Crystal record: PbGe3C2 (P3m1)

PbGe3C2 was built from SnGe3C2 (P3m1; itself made from Ge by substitution) by replacing Sn by Pb.

How was it computed?
Structure relaxed by r2SCAN in the program VASP. Relaxed separately: the machine-learned potential PET-OMat-S.

Computing times, on virtual CPUs of a shared AMD EPYC server
Method | k-points | One run
r2SCAN (VASP) | 12×12×4 | not given
r2SCAN (GPAW) | 12×12×4 | 2.7 min on 2 CPUs
MVS (VASP) | 12×12×4 | not given
LAK (VASP) | 12×12×4 | not given
HSE06 (VASP) | 10×10×4 | not given
PET-OMat-S | n/a | under 1 s on 1 CPU
One run is the wall time to compute the 6-atom cell from scratch, at fixed geometry with those k-points, plus any analysis of its bands, orbitals and charges, which differs between methods. HSE06 (VASP) takes its exact exchange from every second k-point along each axis.

The formation energy's elemental references include diamond-cubic C. The density of states is a broadened average over interpolated bands, and can be 20% or more from the value at the Fermi level itself.

Where are the atoms?
The crystal is trigonal (P3m1). Its primitive cell in extended XYZ format, in Å:
6
Lattice="3.6738 0 0 -1.8369 3.1816 0 0 0 9.1793" pbc="T T T"
C 0 0 2.154
C 0 2.121 6.371
Ge 0 0 0.161
Ge 1.837 1.061 2.737
Ge 0 2.121 8.319
Pb 1.837 1.061 5.502

What does the calculation predict?
Method | Formation energy (eV/atom) | Volume per atom (Å³) | Bulk modulus (GPa) | Density of states at E_F (states/eV per atom)
r2SCAN | 0.785 | 17.88 | n/a | 0.12
PET-OMat-S | 0.793 | 18.39 | 75 | n/a

It has no band gap in r2SCAN. It has none in HSE06 either.

What is known of its stability?
At 0 K, PET-OMat-S finds no imaginary vibration in a supercell of 24 atoms. In r2SCAN it is unstable against its elements.